Relaxed structures: Ge6SiC

Films of Ge6SiC with (010) faces were cut to different thicknesses. Each has the bulk's composition, and bare surfaces. Indices refer to the conventional cell of the ordered crystal (Cm). The in-plane lattice was held at the bulk's, and all atoms relaxed.

Ge6SiC (Cm), relaxed in r2SCAN:
{"group": "Cm", "cell": {"a": 12.578, "b": 3.763, "c": 6.602, "beta": 100.06}, "sites": [["C", "2a", 0.4403, 0.5, 0.3182], ["Ge", "2a", 0.1801, 0.5, 0.5414], ["Ge", "2a", 0.192, 0, 0.0771], ["Ge", "2a", 0.2407, 0, 0.7472], ["Ge", "2a", 0.2773, 0.5, 0.2593], ["Ge", "2a", 0.4366, 0, 0.8082], ["Ge", "2a", 0.4951, 0.5, 0.0396], ["Si", "2a", 0.4879, 0, 0.459]]}

Ge6SiC (Cm), relaxed in PBEsol:
{"group": "Cm", "cell": {"a": 12.576, "b": 3.753, "c": 6.588, "beta": 100.09}, "sites": [["C", "2a", 0.4411, 0.5, 0.3202], ["Ge", "2a", 0.179, 0.5, 0.5397], ["Ge", "2a", 0.1917, 0, 0.0784], ["Ge", "2a", 0.2407, 0, 0.7476], ["Ge", "2a", 0.2788, 0.5, 0.2608], ["Ge", "2a", 0.4371, 0, 0.8065], ["Ge", "2a", 0.4949, 0.5, 0.0417], ["Si", "2a", 0.4868, 0, 0.4551]]}

The (010) surface of Ge6SiC (Cm), 3.8 Å film, relaxed in r2SCAN:
16
Lattice="6.6021 0.0033 0 -2.2023 12.3844 0 0 0 14.8764" pbc="T T F"
Ge 1.318 0.924 5.824
Ge 5.611 4.237 6.086
Ge 1.33 9.958 6.098
Si 1.021 12.227 6.906
Ge 0.946 3.046 7.026
Ge 6.262 0.03 7.316
C 4.557 0.883 7.448
Ge 4.258 2.769 7.433
C 3.456 7.075 7.428
Ge 3.157 8.961 7.443
Ge 5.161 6.222 7.561
Ge -0.155 9.239 7.85
Si 2.122 6.034 7.97
Ge 2.432 3.766 8.778
Ge 4.509 10.429 8.79
Ge 0.217 7.116 9.052

The (010) surface of Ge6SiC (Cm), 3.8 Å film, relaxed in PBEsol:
16
Lattice="6.5879 0 0 -2.2038 12.3817 0 0 0 14.8764" pbc="T T F"
Ge 1.321 0.946 5.826
Ge 1.348 9.97 6.039
Ge 5.612 4.228 6.093
Si 0.994 12.206 6.932
Ge 0.944 3.042 7.088
Ge 6.239 0.021 7.309
Ge 4.238 2.763 7.444
C 3.435 7.066 7.405
Ge 3.136 8.954 7.432
C 4.537 0.875 7.471
Ge 5.137 6.212 7.567
Ge -0.158 9.233 7.788
Si 2.096 6.015 7.944
Ge 2.45 3.779 8.837
Ge 4.51 10.419 8.784
Ge 0.219 7.136 9.051

The (010) surface of Ge6SiC (Cm), 5.6 Å film, relaxed in r2SCAN:
24
Lattice="6.6021 0.0033 0 -2.2023 12.3844 0 0 0 16.7527" pbc="T T F"
Ge 1.273 10.178 5.937
Ge 5.064 3.714 6.039
Ge 1.111 0.57 6.114
Ge 0.727 2.929 6.73
Ge 3.321 8.991 6.712
C 3.492 7.121 6.849
Ge 5.108 6.077 6.902
Si 1.12 12.347 7.095
Ge 6.475 0.383 8.376
C 4.472 0.781 8.376
Ge 4.441 2.847 8.376
Ge 2.191 4.03 8.376
Si 2.624 6.485 8.376
Ge 0.244 7.152 8.376
Ge 0.609 9.791 8.376
Ge 4.717 10.24 8.376
Si 1.12 12.347 9.657
Ge 5.108 6.077 9.851
C 3.492 7.121 9.903
Ge 0.727 2.929 10.023
Ge 3.321 8.991 10.041
Ge 1.111 0.57 10.639
Ge 5.064 3.714 10.714
Ge 1.273 10.178 10.815

The (010) surface of Ge6SiC (Cm), 5.6 Å film, relaxed in PBEsol:
24
Lattice="6.5879 0 0 -2.2038 12.3817 0 0 0 16.7527" pbc="T T F"
Ge 1.269 10.183 5.929
Ge 5.012 3.687 6.034
Ge 1.1 0.532 6.103
Ge 3.316 9.008 6.743
Ge 0.694 2.901 6.766
C 3.482 7.129 6.838
Ge 5.077 6.05 6.914
Si 1.111 12.35 7.1
Ge 6.467 0.429 8.376
C 4.463 0.785 8.376
Ge 4.444 2.843 8.376
Ge 2.185 4.039 8.376
Si 2.624 6.505 8.376
Ge 0.234 7.15 8.376
Ge 0.683 9.783 8.376
Ge -1.823 10.269 8.376
Si 1.111 12.35 9.653
Ge 5.077 6.05 9.839
C 3.482 7.129 9.915
Ge 0.694 2.901 9.987
Ge 3.316 9.008 10.01
Ge 1.1 0.532 10.65
Ge 5.012 3.687 10.718
Ge 1.269 10.183 10.824

The (010) surface of Ge6SiC (Cm), 7.5 Å film, relaxed in r2SCAN:
32
Lattice="6.6021 0.0033 0 -2.2023 12.3844 0 0 0 18.629" pbc="T T F"
Ge 1.226 10.242 5.847
Ge 5.164 3.749 6.011
Ge 1.089 0.545 6.389
Ge 0.736 2.96 6.828
Ge 3.17 8.99 6.788
Ge 5.086 6.157 6.866
C 3.442 7.117 6.929
Si 1.156 12.263 7.209
Ge 0.247 9.647 8.142
Ge 0.209 7.169 8.216
Ge 4.501 2.733 8.287
Ge 2.366 4.005 8.314
Si 2.533 6.407 8.339
Ge 4.489 10.099 8.431
Ge 6.378 0.133 8.538
C 4.414 0.697 8.556
Ge 5.276 6.325 10.091
C 3.313 6.889 10.073
Ge 5.59 3.907 10.198
Si 3.634 0.215 10.29
Ge 3.4 8.925 10.342
Ge 1.265 10.198 10.315
Ge 1.31 0.977 10.413
Ge 1.349 3.455 10.487
Si 2.257 6.071 11.42
C 4.543 0.924 11.7
Ge 4.271 2.797 11.841
Ge -0.365 9.152 11.801
Ge 3.984 12.35 11.763
Ge -0.012 6.737 12.24
Ge 4.063 9.942 12.618
Ge 2.327 4.05 12.782

The (010) surface of Ge6SiC (Cm), 7.5 Å film, relaxed in PBEsol:
32
Lattice="6.5879 0 0 -2.2038 12.3817 0 0 0 18.629" pbc="T T F"
Ge 1.23 10.285 5.793
Ge 5.125 3.734 6.021
Ge 1.076 0.482 6.432
Ge 3.135 9.004 6.775
Ge 0.696 2.909 6.88
Ge 5.068 6.145 6.89
C 3.432 7.131 6.903
Si 1.141 12.239 7.254
Ge 0.283 9.7 8.104
Ge 0.22 7.204 8.201
Ge 4.506 2.706 8.308
Ge 2.367 4.005 8.313
Si 2.532 6.414 8.32
Ge 4.487 10.09 8.426
Ge 6.354 0.128 8.601
C 4.404 0.685 8.588
Ge 5.253 6.318 10.029
C 3.302 6.876 10.041
Ge 5.589 3.899 10.203
Si 3.634 0.223 10.309
Ge 3.405 8.897 10.321
Ge 1.265 10.196 10.316
Ge 1.322 1.013 10.428
Ge 1.385 3.509 10.525
Si 2.242 6.049 11.375
C 4.534 0.94 11.726
Ge -0.406 9.1 11.749
Ge 3.966 12.336 11.739
Ge 4.237 2.813 11.854
Ge -0.026 6.673 12.197
Ge 4.023 9.925 12.608
Ge 2.332 4.094 12.836

The (010) surface of Ge6SiC (Cm), 9.4 Å film, relaxed in r2SCAN:
40
Lattice="6.6021 0.0033 0 -2.2023 12.3844 0 0 0 20.5054" pbc="T T F"
Ge 1.235 10.216 5.904
Ge 5.122 3.743 5.999
Ge 1.15 0.595 6.198
Ge 0.746 2.98 6.705
Ge 3.147 8.9 6.824
Ge 5.008 6.076 7.002
C 3.376 7.04 7.094
Si 1.14 12.293 7.217
Ge 0.26 9.618 8.18
Ge 6.41 0.166 8.334
Ge 4.425 2.798 8.254
Ge 2.274 3.995 8.278
Ge 0.172 7.134 8.329
Ge 4.511 10.131 8.321
C 4.431 0.752 8.547
Si 2.49 6.377 8.551
Si 3.671 0.227 10.253
Ge 1.206 0.783 10.253
Ge 1.13 3.188 10.253
Ge 5.411 3.816 10.253
Ge 5.251 6.311 10.253
C 3.294 6.935 10.253
Ge 3.465 8.975 10.253
Ge 1.382 10.231 10.253
C 4.431 0.752 11.958
Si 2.49 6.377 11.954
Ge 6.41 0.166 12.171
Ge 2.274 3.995 12.228
Ge 0.172 7.134 12.176
Ge 4.511 10.131 12.185
Ge 4.425 2.798 12.251
Ge 0.26 9.618 12.325
Si 1.14 12.293 13.288
C 3.376 7.04 13.411
Ge 5.008 6.076 13.504
Ge 3.147 8.9 13.681
Ge 0.746 2.98 13.8
Ge 1.15 0.595 14.307
Ge 5.122 3.743 14.506
Ge 1.235 10.216 14.601

The (010) surface of Ge6SiC (Cm), 9.4 Å film, relaxed in PBEsol:
40
Lattice="6.5879 0 0 -2.2038 12.3817 0 0 0 20.5054" pbc="T T F"
Ge 1.238 10.258 5.88
Ge 5.087 3.737 5.995
Ge 1.159 0.555 6.195
Ge 0.722 2.949 6.716
Ge 3.105 8.905 6.833
Ge 4.967 6.05 7.053
C 3.344 7.044 7.095
Si 1.117 12.282 7.266
Ge 4.43 2.786 8.249
Ge 0.287 9.649 8.161
Ge 6.4 0.176 8.335
Ge 2.27 3.991 8.264
Ge 0.161 7.15 8.339
Ge 4.499 10.128 8.325
C 4.437 0.757 8.557
Si 2.475 6.375 8.564
Si 3.692 0.235 10.253
Ge 1.23 0.759 10.253
Ge 1.143 3.174 10.253
Ge 5.399 3.809 10.253
Ge 5.221 6.299 10.253
C 3.277 6.92 10.253
Ge 3.472 8.947 10.253
Ge 1.41 10.239 10.253
C 4.437 0.757 11.948
Si 2.475 6.375 11.941
Ge 6.4 0.176 12.17
Ge 2.27 3.991 12.241
Ge 0.161 7.15 12.166
Ge 4.499 10.128 12.18
Ge 4.43 2.786 12.256
Ge 0.287 9.649 12.345
Si 1.117 12.282 13.239
C 3.344 7.044 13.41
Ge 4.967 6.05 13.453
Ge 3.105 8.905 13.672
Ge 0.722 2.949 13.789
Ge 1.159 0.555 14.31
Ge 5.087 3.737 14.511
Ge 1.238 10.258 14.625
